Relaxed structures: Hf3ZrN4

One point defect at a time was put into Hf3ZrN4: N vacancy (next to 4 Hf and 2 Zr); N vacancy (next to 6 Hf). The perfect cell has 32 atoms. Its lattice was held, and the atoms relaxed.

A neutral N vacancy (next to 4 Hf and 2 Zr) in Hf3ZrN4 (Pm-3m), 32-atom cell, relaxed in r2SCAN (VASP):
{"group": "I4/mmm", "cell": {"a": 9.061, "c": 9.061}, "sites": [["Hf", "8f", 0.25, 0.25, 0.25], ["Hf", "8i", 0, 0.2509, 0], ["Hf", "8j", 0, 0.2487, 0.5], ["N", "2b", 0, 0, 0.5], ["N", "4c", 0, 0.5, 0], ["N", "8h", 0.2463, 0.2463, 0.5], ["N", "16n", 0, 0.2522, 0.2524], ["Zr", "4d", 0, 0.5, 0.25], ["Zr", "4e", 0, 0, 0.2407]]}

A neutral N vacancy (next to 4 Hf and 2 Zr) in Hf3ZrN4 (Pm-3m), 32-atom cell, relaxed in PBEsol (Quantum ESPRESSO):
{"group": "I4/mmm", "cell": {"a": 9.021, "c": 9.021}, "sites": [["Hf", "8f", 0.25, 0.25, 0.25], ["Hf", "8i", 0, 0.2543, 0], ["Hf", "8j", 0, 0.2488, 0.5], ["N", "2b", 0, 0, 0.5], ["N", "4c", 0, 0.5, 0], ["N", "8h", 0.248, 0.248, 0.5], ["N", "16n", 0, 0.2511, 0.2509], ["Zr", "4d", 0, 0.5, 0.25], ["Zr", "4e", 0, 0, 0.2465]]}

A neutral N vacancy (next to 6 Hf) in Hf3ZrN4 (Pm-3m), 32-atom cell, relaxed in r2SCAN (VASP):
{"group": "Im-3m", "cell": {"a": 9.061}, "sites": [["Hf", "12d", 0, 0.25, 0.5], ["Hf", "12e", 0, 0, 0.2461], ["N", "6b", 0, 0, 0.5], ["N", "24h", 0, 0.2535, 0.2535], ["Zr", "8c", 0.25, 0.25, 0.25]]}

A neutral N vacancy (next to 6 Hf) in Hf3ZrN4 (Pm-3m), 32-atom cell, relaxed in PBEsol (Quantum ESPRESSO):
{"group": "Im-3m", "cell": {"a": 9.021}, "sites": [["Hf", "12d", 0, 0.25, 0.5], ["Hf", "12e", 0, 0, 0.251], ["N", "6b", 0, 0, 0.5], ["N", "24h", 0, 0.2518, 0.2518], ["Zr", "8c", 0.25, 0.25, 0.25]]}
